Relaxed structures: Hf2Zr3CN4

Biaxial strain was applied to Hf2Zr3CN4 in the (0001) plane. Positive strain is tensile. Indices refer to the conventional cell of the ordered crystal (R-3m). The atoms and the rest of the lattice relaxed, so that the only stress is the imposed one.

Hf2Zr3CN4 (R-3m), -1% biaxial strain in the (0001) plane, relaxed in r2SCAN (VASP):
{"group": "R-3m", "cell": {"a": 3.209, "c": 39.997}, "sites": [["C", "3a", 0, 0, 0], ["Hf", "6c", 0, 0, 0.3006], ["N", "6c", 0, 0, 0.2002], ["N", "6c", 0, 0, 0.3994], ["Zr", "3b", 0, 0, 0.5], ["Zr", "6c", 0, 0, 0.1001]]}

Hf2Zr3CN4 (R-3m), -1% biaxial strain in the (0001) plane, relaxed in PBEsol (VASP):
{"group": "R-3m", "cell": {"a": 3.189, "c": 39.737}, "sites": [["C", "3a", 0, 0, 0], ["Hf", "6c", 0, 0, 0.3004], ["N", "6c", 0, 0, 0.2001], ["N", "6c", 0, 0, 0.3996], ["Zr", "3b", 0, 0, 0.5], ["Zr", "6c", 0, 0, 0.1001]]}

Hf2Zr3CN4 (R-3m), -0.5% biaxial strain in the (0001) plane, relaxed in r2SCAN (VASP):
{"group": "R-3m", "cell": {"a": 3.225, "c": 39.839}, "sites": [["C", "3a", 0, 0, 0], ["Hf", "6c", 0, 0, 0.3005], ["N", "6c", 0, 0, 0.2002], ["N", "6c", 0, 0, 0.3995], ["Zr", "3b", 0, 0, 0.5], ["Zr", "6c", 0, 0, 0.1001]]}

Hf2Zr3CN4 (R-3m), -0.5% biaxial strain in the (0001) plane, relaxed in PBEsol (VASP):
{"group": "R-3m", "cell": {"a": 3.205, "c": 39.571}, "sites": [["C", "3a", 0, 0, 0], ["Hf", "6c", 0, 0, 0.3004], ["N", "6c", 0, 0, 0.2001], ["N", "6c", 0, 0, 0.3997], ["Zr", "3b", 0, 0, 0.5], ["Zr", "6c", 0, 0, 0.1002]]}

Hf2Zr3CN4 (R-3m), +0.5% biaxial strain in the (0001) plane, relaxed in r2SCAN (VASP):
{"group": "R-3m", "cell": {"a": 3.258, "c": 39.528}, "sites": [["C", "3a", 0, 0, 0], ["Hf", "6c", 0, 0, 0.3005], ["N", "6c", 0, 0, 0.2002], ["N", "6c", 0, 0, 0.3997], ["Zr", "3b", 0, 0, 0.5], ["Zr", "6c", 0, 0, 0.1003]]}

Hf2Zr3CN4 (R-3m), +0.5% biaxial strain in the (0001) plane, relaxed in PBEsol (VASP):
{"group": "R-3m", "cell": {"a": 3.237, "c": 39.244}, "sites": [["C", "3a", 0, 0, 0], ["Hf", "6c", 0, 0, 0.3003], ["N", "6c", 0, 0, 0.2001], ["N", "6c", 0, 0, 0.3998], ["Zr", "3b", 0, 0, 0.5], ["Zr", "6c", 0, 0, 0.1003]]}

Hf2Zr3CN4 (R-3m), +1% biaxial strain in the (0001) plane, relaxed in r2SCAN (VASP):
{"group": "R-3m", "cell": {"a": 3.274, "c": 39.384}, "sites": [["C", "3a", 0, 0, 0], ["Hf", "6c", 0, 0, 0.3005], ["N", "6c", 0, 0, 0.2002], ["N", "6c", 0, 0, 0.3997], ["Zr", "3b", 0, 0, 0.5], ["Zr", "6c", 0, 0, 0.1003]]}

Hf2Zr3CN4 (R-3m), +1% biaxial strain in the (0001) plane, relaxed in PBEsol (VASP):
{"group": "R-3m", "cell": {"a": 3.254, "c": 39.095}, "sites": [["C", "3a", 0, 0, 0], ["Hf", "6c", 0, 0, 0.3003], ["N", "6c", 0, 0, 0.2001], ["N", "6c", 0, 0, 0.3998], ["Zr", "3b", 0, 0, 0.5], ["Zr", "6c", 0, 0, 0.1003]]}

Hf2Zr3CN4 (R-3m), +1% biaxial strain in the (0001) plane, other dimensions held, relaxed in r2SCAN (VASP):
{"group": "R-3m", "cell": {"a": 3.274, "c": 39.681}, "sites": [["C", "3a", 0, 0, 0], ["Hf", "6c", 0, 0, 0.3005], ["N", "6c", 0, 0, 0.2003], ["N", "6c", 0, 0, 0.3997], ["Zr", "3b", 0, 0, 0.5], ["Zr", "6c", 0, 0, 0.1003]]}

Hf2Zr3CN4 (R-3m), +1% biaxial strain in the (0001) plane, other dimensions held, relaxed in PBEsol (VASP):
{"group": "R-3m", "cell": {"a": 3.254, "c": 39.403}, "sites": [["C", "3a", 0, 0, 0], ["Hf", "6c", 0, 0, 0.3003], ["N", "6c", 0, 0, 0.2001], ["N", "6c", 0, 0, 0.3998], ["Zr", "3b", 0, 0, 0.5], ["Zr", "6c", 0, 0, 0.1003]]}
